AgGeNO (Pmc21)

This crystal was derived from CuGeNO (Pmc21) by replacing Cu by Ag.

r2SCAN: meta-GGA DFT (our DFT code), gave the structure
HSE06: hybrid DFT (VASP), at the r2SCAN geometry
PBEsol: plane-wave DFT (our DFT code), relaxed for itself
MACE-MPA-0: machine-learned potential, relaxed for itself

Computing times, on virtual CPUs of a shared AMD EPYC server
Method | k-points | One run
r2SCAN (our DFT code) | 8×4×5 | 50 s on 1 CPU
PBEsol (our DFT code) | 8×4×5 | 28 s on 1 CPU
mBEEF (VASP) | 8×4×5 | not given
r2SCAN+D3(BJ)-ATM (our DFT code) | 8×4×5 | 29 s on 1 CPU
HSE06 (VASP) | 4×2×3 | not given
DD-RSH-CAM (VASP) | 4×2×3 | not given
MACE-MPA-0 | n/a | under 1 s on 1 CPU
One run is the wall time to compute the 8-atom cell from scratch, at fixed geometry with those k-points, plus any analysis of its bands, orbitals and charges, which differs between methods. One run of DD-RSH-CAM (VASP) leaves out the run for its permittivity.

data_AgGeNO
_symmetry_space_group_name_H-M 'Pmc21'
_symmetry_Int_Tables_number 26
_cell_length_a 3.065
_cell_length_b 7.133
_cell_length_c 5.442
_cell_angle_alpha 90
_cell_angle_beta 90
_cell_angle_gamma 90
loop_
_atom_site_label
_atom_site_fract_x
_atom_site_fract_y
_atom_site_fract_z
N1 0 0.2291 0.6986
O1 0.5 0.4322 0.3367
Ag1 0 0.0121 0.9631
Ge1 0.5 0.6341 0.1512

Ge has 2 N at 1.84 and 2 O at 1.76 to 1.78 Å.

Band gap (eV): r2SCAN gives 1.08, HSE06 gives 2.05, PBEsol gives 0.68
Formation energy (eV/atom): r2SCAN gives −0.517, PBEsol gives −0.468, MACE-MPA-0 gives −0.505
Volume per atom (Å³): r2SCAN gives 14.87, PBEsol gives 14.78, MACE-MPA-0 gives 15.74
Mean static permittivity: r2SCAN gives 8.1, PBEsol gives 9.0
Bulk modulus (GPa): PBEsol gives 71, MACE-MPA-0 gives 68
Harmonic-mean electron mass (m_e): r2SCAN gives 0.402, PBEsol gives 0.415

In r2SCAN the gap is indirect; the valence edge is mainly N p and Ag d. In VASP, PBEsol gives a formation energy of −0.510 eV/atom (while in our DFT code it gives −0.468 eV/atom). The hybrid DD-RSH-CAM in the program VASP disagrees on the band gap, giving 2.77 eV.

At 0 K, r2SCAN finds no imaginary vibration at the zone centre.